Relaxed structures: Ti3Au5

Shear strain was applied to Ti3Au5 between [001] and [100]. The strain is the decrease of the right angle between them, in hundredths of a radian. Only the atoms relaxed in the strained cells.

Ti3Au5 (P4/mmm), spin-polarized, relaxed in PBEsol (VASP):
{"group": "P4/mmm", "cell": {"a": 3.392, "c": 11.463}, "sites": [["Au", "1b", 0, 0, 0.5], ["Au", "2g", 0, 0, 0.2505], ["Au", "2h", 0.5, 0.5, 0.1212], ["Ti", "1a", 0, 0, 0], ["Ti", "2h", 0.5, 0.5, 0.3698]]}

Ti3Au5 (P4/mmm), +0.75% shear strain between [001] and [100], spin-polarized, relaxed in r2SCAN (VASP):
{"group": "P2/m", "cell": {"a": 3.429, "b": 3.429, "c": 11.562, "beta": 90.43}, "sites": [["Au", "1c", 0, 0, 0.5], ["Au", "2m", 0.0006, 0, 0.2513], ["Au", "2n", 0.4994, 0.5, 0.1215], ["Ti", "1a", 0, 0, 0], ["Ti", "2n", 0.4997, 0.5, 0.6277]]}

Ti3Au5 (P4/mmm), +0.75% shear strain between [001] and [100], spin-polarized, relaxed in PBEsol (VASP):
{"group": "P2/m", "cell": {"a": 3.392, "b": 3.392, "c": 11.462, "beta": 90.43}, "sites": [["Au", "1c", 0, 0, 0.5], ["Au", "2m", 0.0012, 0, 0.2505], ["Au", "2n", 0.4995, 0.5, 0.1212], ["Ti", "1a", 0, 0, 0], ["Ti", "2n", 0.499, 0.5, 0.6302]]}

Ti3Au5 (P4/mmm), +1.5% shear strain between [001] and [100], spin-polarized, relaxed in r2SCAN (VASP):
{"group": "P2/m", "cell": {"a": 3.43, "b": 3.429, "c": 11.562, "beta": 90.86}, "sites": [["Au", "1c", 0, 0, 0.5], ["Au", "2m", 0.0012, 0, 0.2513], ["Au", "2n", 0.4987, 0.5, 0.1215], ["Ti", "1a", 0, 0, 0], ["Ti", "2n", 0.4994, 0.5, 0.6277]]}

Ti3Au5 (P4/mmm), +1.5% shear strain between [001] and [100], spin-polarized, relaxed in PBEsol (VASP):
{"group": "P2/m", "cell": {"a": 3.392, "b": 3.392, "c": 11.462, "beta": 90.86}, "sites": [["Au", "1c", 0, 0, 0.5], ["Au", "2m", 0.0025, 0, 0.2507], ["Au", "2n", 0.4993, 0.5, 0.1214], ["Ti", "1a", 0, 0, 0], ["Ti", "2n", 0.4978, 0.5, 0.6303]]}

Ti3Au5 (P4/mmm), +2.25% shear strain between [001] and [100], spin-polarized, relaxed in r2SCAN (VASP):
{"group": "P2/m", "cell": {"a": 3.43, "b": 3.429, "c": 11.563, "beta": 91.29}, "sites": [["Au", "1c", 0, 0, 0.5], ["Au", "2m", 0.0017, 0, 0.2513], ["Au", "2n", 0.4981, 0.5, 0.1215], ["Ti", "1a", 0, 0, 0], ["Ti", "2n", 0.4992, 0.5, 0.6277]]}

Ti3Au5 (P4/mmm), +2.25% shear strain between [001] and [100], spin-polarized, relaxed in PBEsol (VASP):
{"group": "P2/m", "cell": {"a": 3.392, "b": 3.392, "c": 11.462, "beta": 91.29}, "sites": [["Au", "1c", 0, 0, 0.5], ["Au", "2m", 0.0036, 0, 0.2507], ["Au", "2n", 0.4989, 0.5, 0.1215], ["Ti", "1a", 0, 0, 0], ["Ti", "2n", 0.4965, 0.5, 0.63]]}
